Relaxed structures: CsPbGaCl6

In CsPbGaCl6, every Pb atom was replaced by Sr, Cd, Sn or Ba. Each began in the structure of CsPbGaCl6, and the atoms and the lattice relaxed within its symmetry.

CsPbGaCl6 (P312), relaxed in PBEsol+D3(BJ) (GPAW):
{"group": "P312", "cell": {"a": 6.94, "c": 6.984}, "sites": [["Cl", "6l", 0.2819, 0.0131, 0.7019], ["Cs", "1c", "1/3", "2/3", 0], ["Ga", "1b", 0, 0, 0.5], ["Pb", "1f", "2/3", "1/3", 0.5]]}

CsPbGaCl6 (P312), relaxed in r2SCAN+SOC (our DFT code):
{"group": "P312", "cell": {"a": 7.011, "c": 7.471}, "sites": [["Cl", "6l", 0.2792, 0.0081, 0.688], ["Cs", "1c", "1/3", "2/3", 0], ["Ga", "1b", 0, 0, 0.5], ["Pb", "1f", "2/3", "1/3", 0.5]]}

CsPbGaCl6 (P312), relaxed in MS-B86bl (VASP):
{"group": "P312", "cell": {"a": 7.135, "c": 7.791}, "sites": [["Cl", "6l", 0.2799, 0.0135, 0.6818], ["Cs", "1c", "1/3", "2/3", 0], ["Ga", "1b", 0, 0, 0.5], ["Pb", "1f", "2/3", "1/3", 0.5]]}

CsSrGaCl6 (P312), relaxed in PBEsol (our DFT code):
{"group": "P312", "cell": {"a": 6.955, "c": 7.365}, "sites": [["Cl", "6l", 0.2813, 0.0089, 0.69], ["Cs", "1c", "1/3", "2/3", 0], ["Ga", "1b", 0, 0, 0.5], ["Sr", "1f", "2/3", "1/3", 0.5]]}

CsSrGaCl6 (P312), relaxed in PBEsol+D3(BJ) (GPAW):
{"group": "P312", "cell": {"a": 6.927, "c": 7.028}, "sites": [["Cl", "6l", 0.2825, 0.0116, 0.7002], ["Cs", "1c", "1/3", "2/3", 0], ["Ga", "1b", 0, 0, 0.5], ["Sr", "1f", "2/3", "1/3", 0.5]]}

CsSrGaCl6 (P312), relaxed in r2SCAN+SOC (our DFT code):
{"group": "P312", "cell": {"a": 7.004, "c": 7.487}, "sites": [["Cl", "6l", 0.2798, 0.0075, 0.6873], ["Cs", "1c", "1/3", "2/3", 0], ["Ga", "1b", 0, 0, 0.5], ["Sr", "1f", "2/3", "1/3", 0.5]]}

CsSrGaCl6 (P312), relaxed in MS-B86bl (VASP):
{"group": "P312", "cell": {"a": 7.152, "c": 7.792}, "sites": [["Cl", "6l", 0.279, 0.0119, 0.6819], ["Cs", "1c", "1/3", "2/3", 0], ["Ga", "1b", 0, 0, 0.5], ["Sr", "1f", "2/3", "1/3", 0.5]]}

CsCdGaCl6 (P312), relaxed in r2SCAN (our DFT code):
{"group": "P312", "cell": {"a": 6.542, "c": 7.82}, "sites": [["Cd", "1f", "2/3", "1/3", 0.5], ["Cl", "6l", 0.3046, 0.0191, 0.6786], ["Cs", "1c", "1/3", "2/3", 0], ["Ga", "1b", 0, 0, 0.5]]}

CsCdGaCl6 (P312), relaxed in r2SCAN+SOC (our DFT code):
{"group": "P312", "cell": {"a": 6.541, "c": 7.821}, "sites": [["Cd", "1f", "2/3", "1/3", 0.5], ["Cl", "6l", 0.3046, 0.019, 0.6785], ["Cs", "1c", "1/3", "2/3", 0], ["Ga", "1b", 0, 0, 0.5]]}

CsCdGaCl6 (P312), relaxed in MS-B86bl (VASP):
{"group": "P312", "cell": {"a": 6.712, "c": 8.005}, "sites": [["Cd", "1f", "2/3", "1/3", 0.5], ["Cl", "6l", 0.3035, 0.0261, 0.6759], ["Cs", "1c", "1/3", "2/3", 0], ["Ga", "1b", 0, 0, 0.5]]}

CsSnGaCl6 (P312), unstable to distortion according to a learned potential, relaxed in PBEsol (our DFT code):
{"group": "P312", "cell": {"a": 6.899, "c": 7.391}, "sites": [["Cl", "6l", 0.2845, 0.0116, 0.6889], ["Cs", "1c", "1/3", "2/3", 0], ["Ga", "1b", 0, 0, 0.5], ["Sn", "1f", "2/3", "1/3", 0.5]]}

CsSnGaCl6 (P312), unstable to distortion according to a learned potential, relaxed in PBEsol+D3(BJ) (GPAW):
{"group": "P312", "cell": {"a": 6.855, "c": 7.099}, "sites": [["Cl", "6l", 0.2861, 0.0137, 0.6978], ["Cs", "1c", "1/3", "2/3", 0], ["Ga", "1b", 0, 0, 0.5], ["Sn", "1f", "2/3", "1/3", 0.5]]}

CsSnGaCl6 (P312), unstable to distortion according to a learned potential, relaxed in r2SCAN+SOC (our DFT code):
{"group": "P312", "cell": {"a": 6.937, "c": 7.527}, "sites": [["Cl", "6l", 0.2833, 0.0097, 0.6857], ["Cs", "1c", "1/3", "2/3", 0], ["Ga", "1b", 0, 0, 0.5], ["Sn", "1f", "2/3", "1/3", 0.5]]}

CsSnGaCl6 (P312), unstable to distortion according to a learned potential, relaxed in MS-B86bl (VASP):
{"group": "P312", "cell": {"a": 7.072, "c": 7.815}, "sites": [["Cl", "6l", 0.284, 0.016, 0.6804], ["Cs", "1c", "1/3", "2/3", 0], ["Ga", "1b", 0, 0, 0.5], ["Sn", "1f", "2/3", "1/3", 0.5]]}

CsBaGaCl6 (P312), unstable to distortion according to a learned potential, relaxed in PBEsol (our DFT code):
{"group": "P312", "cell": {"a": 7.236, "c": 7.135}, "sites": [["Ba", "1f", "2/3", "1/3", 0.5], ["Cl", "6l", 0.2673, 0.0021, 0.6962], ["Cs", "1c", "1/3", "2/3", 0], ["Ga", "1b", 0, 0, 0.5]]}

CsBaGaCl6 (P312), unstable to distortion according to a learned potential, relaxed in PBEsol+D3(BJ) (GPAW):
{"group": "P312", "cell": {"a": 7.252, "c": 6.631}, "sites": [["Ba", "1f", "2/3", "1/3", 0.5], ["Cl", "6l", 0.268, 0.0066, 0.7118], ["Cs", "1c", "1/3", "2/3", 0], ["Ga", "1b", 0, 0, 0.5]]}

CsBaGaCl6 (P312), unstable to distortion according to a learned potential, relaxed in r2SCAN+SOC (our DFT code):
{"group": "P312", "cell": {"a": 7.313, "c": 7.209}, "sites": [["Ba", "1f", "2/3", "1/3", 0.5], ["Cl", "6l", 0.2652, 0.0012, 0.6946], ["Cs", "1c", "1/3", "2/3", 0], ["Ga", "1b", 0, 0, 0.5]]}

CsBaGaCl6 (P312), unstable to distortion according to a learned potential, relaxed in MS-B86bl (VASP):
{"group": "P312", "cell": {"a": 7.435, "c": 7.592}, "sites": [["Ba", "1f", "2/3", "1/3", 0.5], ["Cl", "6l", 0.266, 0.0055, 0.6864], ["Cs", "1c", "1/3", "2/3", 0], ["Ga", "1b", 0, 0, 0.5]]}

CsCdGaCl6 (P312), held on the lattice of CsPbGaCl6, relaxed in r2SCAN (our DFT code):
{"group": "P312", "cell": {"a": 7.015, "c": 7.47}, "sites": [["Cd", "1f", "2/3", "1/3", 0.5], ["Cl", "6l", 0.3012, 0.0368, 0.6839], ["Cs", "1c", "1/3", "2/3", 0], ["Ga", "1b", 0, 0, 0.5]]}

CsCdGaCl6 (P312), held on the lattice of CsPbGaCl6, relaxed in PBEsol (our DFT code):
{"group": "P312", "cell": {"a": 6.971, "c": 7.341}, "sites": [["Cd", "1f", "2/3", "1/3", 0.5], ["Cl", "6l", 0.3028, 0.0389, 0.6869], ["Cs", "1c", "1/3", "2/3", 0], ["Ga", "1b", 0, 0, 0.5]]}

CsCdGaCl6 (P312), held on the lattice of CsPbGaCl6, relaxed in PBEsol+D3(BJ) (GPAW):
{"group": "P312", "cell": {"a": 6.94, "c": 6.986}, "sites": [["Cd", "1f", "2/3", "1/3", 0.5], ["Cl", "6l", 0.3042, 0.0421, 0.6974], ["Cs", "1c", "1/3", "2/3", 0], ["Ga", "1b", 0, 0, 0.5]]}

CsCdGaCl6 (P312), held on the lattice of CsPbGaCl6, relaxed in r2SCAN+SOC (our DFT code):
{"group": "P312", "cell": {"a": 7.011, "c": 7.471}, "sites": [["Cd", "1f", "2/3", "1/3", 0.5], ["Cl", "6l", 0.3013, 0.0367, 0.6839], ["Cs", "1c", "1/3", "2/3", 0], ["Ga", "1b", 0, 0, 0.5]]}

CsCdGaCl6 (P312), held on the lattice of CsPbGaCl6, relaxed in MS-B86bl (VASP):
{"group": "P312", "cell": {"a": 7.135, "c": 7.792}, "sites": [["Cd", "1f", "2/3", "1/3", 0.5], ["Cl", "6l", 0.2999, 0.0396, 0.6784], ["Cs", "1c", "1/3", "2/3", 0], ["Ga", "1b", 0, 0, 0.5]]}
